Relaxed structures: CaWO3

Hydrostatic pressure was applied to CaWO3. The atoms and the lattice relaxed at each pressure.

CaWO3 (Pm-3m), at 2 GPa, relaxed in r2SCAN (VASP):
{"group": "Pm-3m", "cell": {"a": 3.938}, "sites": [["Ca", "1b", 0.5, 0.5, 0.5], ["O", "3d", 0, 0, 0.5], ["W", "1a", 0, 0, 0]]}

CaWO3 (Pm-3m), at 2 GPa, relaxed in PBEsol (VASP):
{"group": "Pm-3m", "cell": {"a": 3.924}, "sites": [["Ca", "1b", 0.5, 0.5, 0.5], ["O", "3d", 0, 0, 0.5], ["W", "1a", 0, 0, 0]]}

CaWO3 (Pm-3m), at 4 GPa, relaxed in r2SCAN (VASP):
{"group": "Pm-3m", "cell": {"a": 3.926}, "sites": [["Ca", "1b", 0.5, 0.5, 0.5], ["O", "3d", 0, 0, 0.5], ["W", "1a", 0, 0, 0]]}

CaWO3 (Pm-3m), at 4 GPa, relaxed in PBEsol (VASP):
{"group": "Pm-3m", "cell": {"a": 3.912}, "sites": [["Ca", "1b", 0.5, 0.5, 0.5], ["O", "3d", 0, 0, 0.5], ["W", "1a", 0, 0, 0]]}

CaWO3 (Pm-3m), at 6 GPa, relaxed in r2SCAN (VASP):
{"group": "Pm-3m", "cell": {"a": 3.915}, "sites": [["Ca", "1b", 0.5, 0.5, 0.5], ["O", "3d", 0, 0, 0.5], ["W", "1a", 0, 0, 0]]}

CaWO3 (Pm-3m), at 6 GPa, relaxed in PBEsol (VASP):
{"group": "Pm-3m", "cell": {"a": 3.901}, "sites": [["Ca", "1b", 0.5, 0.5, 0.5], ["O", "3d", 0, 0, 0.5], ["W", "1a", 0, 0, 0]]}
